Relaxed structures: KF

In KF, a fraction x of the K atoms was replaced by Li. Every composition used one cell of 12 atoms with 6 of these sites, and the atoms and the lattice relaxed.

KF (Fm-3m), relaxed in HSE06 (our DFT code):
{"group": "Fm-3m", "cell": {"a": 5.37}, "sites": [["F", "4b", 0, 0, 0.5], ["K", "4a", 0, 0, 0]]}

K2LiF3 (C2/c), unstable to distortion according to a learned potential, relaxed in PBEsol (our DFT code):
{"group": "C2/c", "cell": {"a": 6.2, "b": 11.117, "c": 5.782, "beta": 108.6}, "sites": [["F", "4d", 0.25, 0.25, 0.5], ["F", "8f", 0.197, 0.4352, 0.0078], ["K", "4e", 0, 0.0882, 0.25], ["K", "4e", 0, 0.2472, 0.75], ["Li", "4e", 0, 0.4652, 0.25]]}

K2LiF3 (C2/c), unstable to distortion according to a learned potential, relaxed in r2SCAN (our DFT code):
{"group": "C2/c", "cell": {"a": 6.242, "b": 11.152, "c": 5.738, "beta": 108.92}, "sites": [["F", "4d", 0.25, 0.25, 0.5], ["F", "8f", 0.1951, 0.4351, 0.0101], ["K", "4e", 0, 0.0876, 0.25], ["K", "4e", 0, 0.2464, 0.75], ["Li", "4e", 0, 0.465, 0.25]]}

K2LiF3 (C2/c), unstable to distortion according to a learned potential, relaxed in PBEsol+D3(BJ) (SIESTA):
{"group": "C2/c", "cell": {"a": 6.14, "b": 10.799, "c": 5.727, "beta": 108.86}, "sites": [["F", "4d", 0.25, 0.25, 0.5], ["F", "8f", 0.1966, 0.4333, 0.0112], ["K", "4e", 0, 0.0865, 0.25], ["K", "4e", 0, 0.2455, 0.75], ["Li", "4e", 0, 0.455, 0.25]]}

KLiF2 (C2/m), unstable to distortion according to a learned potential, relaxed in HSE06 (our DFT code):
{"group": "C2/m", "cell": {"a": 6.004, "b": 11.867, "c": 5.122, "beta": 105.07}, "sites": [["F", "4i", 0.1953, 0.5, 0.2596], ["F", "8j", 0.1814, 0.3584, 0.7728], ["K", "2a", 0, 0, 0], ["K", "4h", 0, 0.1823, 0.5], ["Li", "2d", 0, 0.5, 0.5], ["Li", "4g", 0, 0.3973, 0]]}

KLiF2 (C2/m), unstable to distortion according to a learned potential, relaxed in PBEsol (our DFT code):
{"group": "C2/m", "cell": {"a": 5.96, "b": 11.551, "c": 5.155, "beta": 105.33}, "sites": [["F", "4i", 0.1989, 0.5, 0.2585], ["F", "8j", 0.1819, 0.3576, 0.7688], ["K", "2a", 0, 0, 0], ["K", "4h", 0, 0.1797, 0.5], ["Li", "2d", 0, 0.5, 0.5], ["Li", "4g", 0, 0.3942, 0]]}

KLiF2 (C2/m), unstable to distortion according to a learned potential, relaxed in r2SCAN (our DFT code):
{"group": "C2/m", "cell": {"a": 5.986, "b": 11.681, "c": 5.076, "beta": 106.32}, "sites": [["F", "4i", 0.199, 0.5, 0.2627], ["F", "8j", 0.1807, 0.3581, 0.7722], ["K", "2a", 0, 0, 0], ["K", "4h", 0, 0.1795, 0.5], ["Li", "2d", 0, 0.5, 0.5], ["Li", "4g", 0, 0.3957, 0]]}

KLiF2 (C2/m), unstable to distortion according to a learned potential, relaxed in PBEsol+D3(BJ) (SIESTA):
{"group": "C2/m", "cell": {"a": 5.916, "b": 11.142, "c": 5.158, "beta": 106.17}, "sites": [["F", "4i", 0.2012, 0.5, 0.2592], ["F", "8j", 0.1832, 0.3554, 0.7671], ["K", "2a", 0, 0, 0], ["K", "4h", 0, 0.1753, 0.5], ["Li", "2d", 0, 0.5, 0.5], ["Li", "4g", 0, 0.3881, 0]]}

KLi5F6 (C2/m), unstable to distortion according to a learned potential, relaxed in PBEsol (our DFT code):
{"group": "C2/m", "cell": {"a": 5.292, "b": 9.295, "c": 5.238, "beta": 109.6}, "sites": [["F", "4i", 0.233, 0.5, 0.8041], ["F", "8j", 0.2135, 0.3065, 0.2492], ["K", "2c", 0, 0, 0.5], ["Li", "2b", 0, 0.5, 0], ["Li", "4g", 0, 0.1727, 0], ["Li", "4h", 0, 0.3205, 0.5]]}

KLi5F6 (C2/m), unstable to distortion according to a learned potential, relaxed in r2SCAN (our DFT code):
{"group": "C2/m", "cell": {"a": 5.293, "b": 9.275, "c": 5.231, "beta": 109.77}, "sites": [["F", "4i", 0.2331, 0.5, 0.8059], ["F", "8j", 0.2118, 0.3057, 0.249], ["K", "2c", 0, 0, 0.5], ["Li", "2b", 0, 0.5, 0], ["Li", "4g", 0, 0.1719, 0], ["Li", "4h", 0, 0.3201, 0.5]]}

KLi5F6 (C2/m), unstable to distortion according to a learned potential, relaxed in PBEsol+D3(BJ) (SIESTA):
{"group": "C2/m", "cell": {"a": 5.27, "b": 9.123, "c": 5.191, "beta": 110.05}, "sites": [["F", "4i", 0.2297, 0.5, 0.7964], ["F", "8j", 0.2127, 0.308, 0.2461], ["K", "2c", 0, 0, 0.5], ["Li", "2b", 0, 0.5, 0], ["Li", "4g", 0, 0.17, 0], ["Li", "4h", 0, 0.3263, 0.5]]}

LiF (Fm-3m), relaxed in HSE06 (our DFT code):
{"group": "Fm-3m", "cell": {"a": 4.011}, "sites": [["F", "4b", 0, 0, 0.5], ["Li", "4a", 0, 0, 0]]}

LiF (started in Fm-3m), relaxed in PBEsol+D3(BJ) (SIESTA):
{"group": "C2/m", "cell": {"a": 4.856, "b": 2.803, "c": 2.805, "beta": 125.26}, "sites": [["F", "2d", 0, 0.5, 0.5], ["Li", "2a", 0, 0, 0]]}
